Relaxed structures: RuPt4Pd

In RuPt4Pd, a fraction x of the Pt atoms was replaced by Ni. Every composition used one cell of 12 atoms with 8 of these sites, and the atoms and the lattice relaxed.

RuPt4Pd (P4/mmm), relaxed in PBEsol (our DFT code):
{"group": "P4/mmm", "cell": {"a": 2.734, "c": 11.747}, "sites": [["Pd", "1d", 0.5, 0.5, 0.5], ["Pt", "2g", 0, 0, 0.3305], ["Pt", "2h", 0.5, 0.5, 0.1585], ["Ru", "1a", 0, 0, 0]]}

RuPt4Pd (P4/mmm), relaxed in N12 (VASP):
{"group": "P4/mmm", "cell": {"a": 2.742, "c": 11.783}, "sites": [["Pd", "1d", 0.5, 0.5, 0.5], ["Pt", "2g", 0, 0, 0.3298], ["Pt", "2h", 0.5, 0.5, 0.1579], ["Ru", "1a", 0, 0, 0]]}

RuPt4Pd (P4/mmm), relaxed in HSE06 (our DFT code) (doubtful: the cells may be in different spin or electronic states, so their differences needn't come from the stated change):
{"group": "P4/mmm", "cell": {"a": 2.731, "c": 11.858}, "sites": [["Pd", "1d", 0.5, 0.5, 0.5], ["Pt", "2g", 0, 0, 0.3285], ["Pt", "2h", 0.5, 0.5, 0.1564], ["Ru", "1a", 0, 0, 0]]}

RuPt4Pd (P4/mmm), relaxed in HSE12 (our DFT code) (doubtful: the cells may be in different spin or electronic states, so their differences needn't come from the stated change):
{"group": "P4/mmm", "cell": {"a": 2.724, "c": 11.88}, "sites": [["Pd", "1d", 0.5, 0.5, 0.5], ["Pt", "2g", 0, 0, 0.3281], ["Pt", "2h", 0.5, 0.5, 0.156], ["Ru", "1a", 0, 0, 0]]}

Ru2Ni3Pt5Pd2 (Imm2), spin-polarized, relaxed in HSE06 (our DFT code) (doubtful):
{"group": "Imm2", "cell": {"a": 3.842, "b": 3.857, "c": 23.041}, "sites": [["Ni", "2a", 0, 0, 0.3329], ["Ni", "2a", 0, 0, 0.6647], ["Ni", "2b", 0, 0.5, 0.5835], ["Pd", "2b", 0, 0.5, 0.2478], ["Pd", "2b", 0, 0.5, 0.7495], ["Pt", "2a", 0, 0, 0.1651], ["Pt", "2a", 0, 0, 0.8317], ["Pt", "2b", 0, 0.5, 0.085], ["Pt", "2b", 0, 0.5, 0.4169], ["Pt", "2b", 0, 0.5, 0.9175], ["Ru", "2a", 0, 0, 0.0036], ["Ru", "2a", 0, 0, 0.5018]]}

Ru2Ni3Pt5Pd2 (Imm2), spin-polarized, relaxed in HSE12 (our DFT code) (doubtful):
{"group": "Imm2", "cell": {"a": 3.855, "b": 3.862, "c": 23.0}, "sites": [["Ni", "2a", 0, 0, 0.3328], ["Ni", "2a", 0, 0, 0.6649], ["Ni", "2b", 0, 0.5, 0.5839], ["Pd", "2b", 0, 0.5, 0.2481], ["Pd", "2b", 0, 0.5, 0.7494], ["Pt", "2a", 0, 0, 0.1651], ["Pt", "2a", 0, 0, 0.8316], ["Pt", "2b", 0, 0.5, 0.0851], ["Pt", "2b", 0, 0.5, 0.4164], ["Pt", "2b", 0, 0.5, 0.9175], ["Ru", "2a", 0, 0, 0.0035], ["Ru", "2a", 0, 0, 0.5018]]}

RuNi2Pt2Pd (I-4m2), spin-polarized, relaxed in N12 (VASP) (doubtful):
{"group": "I-4m2", "cell": {"a": 3.725, "c": 22.96}, "sites": [["Ni", "4e", 0, 0, 0.3376], ["Ni", "4f", 0, 0.5, 0.0797], ["Pd", "2c", 0, 0.5, 0.25], ["Pd", "2d", 0, 0.5, 0.75], ["Pt", "4e", 0, 0, 0.1632], ["Pt", "4f", 0, 0.5, 0.5813], ["Ru", "2a", 0, 0, 0], ["Ru", "2b", 0, 0, 0.5]]}

RuNi2Pt2Pd (I-4m2), spin-polarized, relaxed in r2SCAN (our DFT code) (doubtful):
{"group": "I-4m2", "cell": {"a": 3.747, "c": 23.036}, "sites": [["Ni", "4e", 0, 0, 0.3362], ["Ni", "4f", 0, 0.5, 0.0815], ["Pd", "2c", 0, 0.5, 0.25], ["Pd", "2d", 0, 0.5, 0.75], ["Pt", "4e", 0, 0, 0.1641], ["Pt", "4f", 0, 0.5, 0.5817], ["Ru", "2a", 0, 0, 0], ["Ru", "2b", 0, 0, 0.5]]}

RuNi2Pt2Pd (I-4m2), spin-polarized, relaxed in HSE06 (our DFT code) (doubtful):
{"group": "I-4m2", "cell": {"a": 3.811, "c": 22.958}, "sites": [["Ni", "4e", 0, 0, 0.3355], ["Ni", "4f", 0, 0.5, 0.0824], ["Pd", "2c", 0, 0.5, 0.25], ["Pd", "2d", 0, 0.5, 0.75], ["Pt", "4e", 0, 0, 0.1653], ["Pt", "4f", 0, 0.5, 0.5842], ["Ru", "2a", 0, 0, 0], ["Ru", "2b", 0, 0, 0.5]]}

RuNi2Pt2Pd (I-4m2), spin-polarized, relaxed in HSE12 (our DFT code) (doubtful):
{"group": "I-4m2", "cell": {"a": 3.796, "c": 23.491}, "sites": [["Ni", "4e", 0, 0, 0.3349], ["Ni", "4f", 0, 0.5, 0.0834], ["Pd", "2c", 0, 0.5, 0.25], ["Pd", "2d", 0, 0.5, 0.75], ["Pt", "4e", 0, 0, 0.1668], ["Pt", "4f", 0, 0.5, 0.5858], ["Ru", "2a", 0, 0, 0], ["Ru", "2b", 0, 0, 0.5]]}

RuNi4Pd (P4/mmm), spin-polarized, relaxed in PBEsol (our DFT code):
{"group": "P4/mmm", "cell": {"a": 2.58, "c": 10.479}, "sites": [["Ni", "2g", 0, 0, 0.3229], ["Ni", "2h", 0.5, 0.5, 0.1672], ["Pd", "1d", 0.5, 0.5, 0.5], ["Ru", "1a", 0, 0, 0]]}
